Computed properties of AgCu2Sn (Pmm2)

The starting structure is that of Cu3Sn (Pmmn), with 1/3 of the Cu replaced by Ag in one ordered arrangement.

Structure relaxed by PBEsol in the program VASP. Relaxed separately: the machine-learned potential PET-OMat-S.

Computing times, on virtual CPUs of a shared server
Method | k-points | One run
PBEsol (VASP) | 8×6×7 | 2.7 min on 2 CPUs
LAK (VASP) | 8×6×7 | 3.9 min on 6 CPUs
PET-OMat-S | n/a | under 1 s on 1 CPU
One run is the wall time to compute the 8-atom cell from scratch, at fixed geometry with those k-points, plus any analysis of its bands, orbitals and charges, which differs between methods.

The density of states is a broadened average over interpolated bands, and can be 20% or more from the value at the Fermi level itself. The k-mesh alone can make changes of about 3% in the density of states, so its trend here is hardly resolved.

Property | Method and value
Formation energy (eV/atom) | PBEsol gives 0.030, PET-OMat-S gives 0.051
Bulk modulus (GPa) | PET-OMat-S gives 90
Density of states within 0.4 eV of E_F (states/eV per atom) | PBEsol gives 0.27

At 0 K, PET-OMat-S finds a vibration that is very soft or unstable. In PBEsol it is unstable against its elements.

{"space_group": "Pmm2 (No. 25)", "abc_angstrom": [4.406, 5.562, 5.025], "angles": [90, 90, 90], "sites": [["Cu", "1c", 0.5, 0, 0.3135], ["Cu", "2h", 0.5, 0.2514, 0.8368], ["Cu", "1b", 0, 0.5, 0.6899], ["Ag", "2g", 0, 0.2502, 0.1509], ["Sn", "1d", 0.5, 0.5, 0.365], ["Sn", "1a", 0, 0, 0.6561]]}